Relaxed structures: HfTi3O8

Biaxial strain was applied to HfTi3O8 in the (100) plane. Positive strain is tensile. Indices refer to the conventional cell of the ordered crystal (Cmmm). On the tetragonal axes of the simpler crystal in which Ti and Hf aren't told apart, (100) is of the type {110}. The atoms and the rest of the lattice relaxed, so that the only stress is the imposed one.

HfTi3O8 (Cmmm), relaxed in r2SCAN (VASP):
{"group": "Cmmm", "cell": {"a": 6.559, "b": 6.604, "c": 6.057}, "sites": [["Hf", "2a", 0, 0, 0], ["O", "4i", 0, 0.3124, 0], ["O", "4j", 0, 0.3052, 0.5], ["O", "8o", 0.1994, 0, 0.2621], ["Ti", "2d", 0, 0, 0.5], ["Ti", "4l", 0, 0.5, 0.2549]]}

HfTi3O8 (Cmmm), -3% biaxial strain in the (100) plane, relaxed in r2SCAN (VASP):
{"group": "Cmmm", "cell": {"a": 6.404, "b": 6.639, "c": 5.879}, "sites": [["Hf", "2a", 0, 0, 0], ["O", "4g", 0.1876, 0.5, 0], ["O", "4h", 0.1969, 0.5, 0.5], ["O", "8n", 0, 0.2018, 0.262], ["Ti", "2d", 0, 0, 0.5], ["Ti", "4l", 0, 0.5, 0.2544]]}

HfTi3O8 (Cmmm), -3% biaxial strain in the (100) plane, relaxed in PBEsol (GPAW):
{"group": "Cmmm", "cell": {"a": 6.408, "b": 6.647, "c": 5.861}, "sites": [["Hf", "2a", 0, 0, 0], ["O", "4g", 0.1868, 0.5, 0], ["O", "4h", 0.197, 0.5, 0.5], ["O", "8n", 0, 0.2028, 0.2636], ["Ti", "2d", 0, 0, 0.5], ["Ti", "4l", 0, 0.5, 0.2548]]}

HfTi3O8 (Cmmm), -1.5% biaxial strain in the (100) plane, relaxed in r2SCAN (VASP):
{"group": "Cmmm", "cell": {"a": 6.503, "b": 6.598, "c": 5.97}, "sites": [["Hf", "2a", 0, 0, 0], ["O", "4g", 0.1876, 0.5, 0], ["O", "4h", 0.1959, 0.5, 0.5], ["O", "8n", 0, 0.2006, 0.2621], ["Ti", "2d", 0, 0, 0.5], ["Ti", "4l", 0, 0.5, 0.2546]]}

HfTi3O8 (Cmmm), -1.5% biaxial strain in the (100) plane, relaxed in PBEsol (GPAW):
{"group": "Cmmm", "cell": {"a": 6.507, "b": 6.606, "c": 5.952}, "sites": [["Hf", "2a", 0, 0, 0], ["O", "4g", 0.1867, 0.5, 0], ["O", "4h", 0.1959, 0.5, 0.5], ["O", "8n", 0, 0.2014, 0.2637], ["Ti", "2d", 0, 0, 0.5], ["Ti", "4l", 0, 0.5, 0.2551]]}

HfTi3O8 (Cmmm), +1.5% biaxial strain in the (100) plane, relaxed in r2SCAN (VASP):
{"group": "Cmmm", "cell": {"a": 6.518, "b": 6.701, "c": 6.152}, "sites": [["Hf", "2a", 0, 0, 0], ["O", "4i", 0, 0.3125, 0], ["O", "4j", 0, 0.3064, 0.5], ["O", "8o", 0.1982, 0, 0.2622], ["Ti", "2d", 0, 0, 0.5], ["Ti", "4l", 0, 0.5, 0.2553]]}

HfTi3O8 (Cmmm), +1.5% biaxial strain in the (100) plane, relaxed in PBEsol (GPAW):
{"group": "Cmmm", "cell": {"a": 6.524, "b": 6.705, "c": 6.133}, "sites": [["Hf", "2a", 0, 0, 0], ["O", "4i", 0, 0.3133, 0], ["O", "4j", 0, 0.3066, 0.5], ["O", "8o", 0.1989, 0, 0.264], ["Ti", "2d", 0, 0, 0.5], ["Ti", "4l", 0, 0.5, 0.2558]]}

HfTi3O8 (Cmmm), +3% biaxial strain in the (100) plane, relaxed in r2SCAN (VASP):
{"group": "Cmmm", "cell": {"a": 6.479, "b": 6.8, "c": 6.242}, "sites": [["Hf", "2a", 0, 0, 0], ["O", "4i", 0, 0.3125, 0], ["O", "4j", 0, 0.3078, 0.5], ["O", "8o", 0.1971, 0, 0.2624], ["Ti", "2d", 0, 0, 0.5], ["Ti", "4l", 0, 0.5, 0.2558]]}

HfTi3O8 (Cmmm), +3% biaxial strain in the (100) plane, relaxed in PBEsol (GPAW):
{"group": "Cmmm", "cell": {"a": 6.484, "b": 6.804, "c": 6.224}, "sites": [["Hf", "2a", 0, 0, 0], ["O", "4i", 0, 0.3132, 0], ["O", "4j", 0, 0.3082, 0.5], ["O", "8o", 0.1976, 0, 0.2641], ["Ti", "2d", 0, 0, 0.5], ["Ti", "4l", 0, 0.5, 0.2564]]}

HfTi3O8 (Cmmm), +3% biaxial strain in the (100) plane, other dimensions held, relaxed in r2SCAN (VASP):
{"group": "Cmmm", "cell": {"a": 6.559, "b": 6.8, "c": 6.242}, "sites": [["Hf", "2a", 0, 0, 0], ["O", "4i", 0, 0.3128, 0], ["O", "4j", 0, 0.3085, 0.5], ["O", "8o", 0.1968, 0, 0.2623], ["Ti", "2d", 0, 0, 0.5], ["Ti", "4l", 0, 0.5, 0.2558]]}

HfTi3O8 (Cmmm), +3% biaxial strain in the (100) plane, other dimensions held, relaxed in PBEsol (GPAW):
{"group": "Cmmm", "cell": {"a": 6.565, "b": 6.804, "c": 6.224}, "sites": [["Hf", "2a", 0, 0, 0], ["O", "4i", 0, 0.3136, 0], ["O", "4j", 0, 0.309, 0.5], ["O", "8o", 0.1974, 0, 0.2641], ["Ti", "2d", 0, 0, 0.5], ["Ti", "4l", 0, 0.5, 0.2564]]}
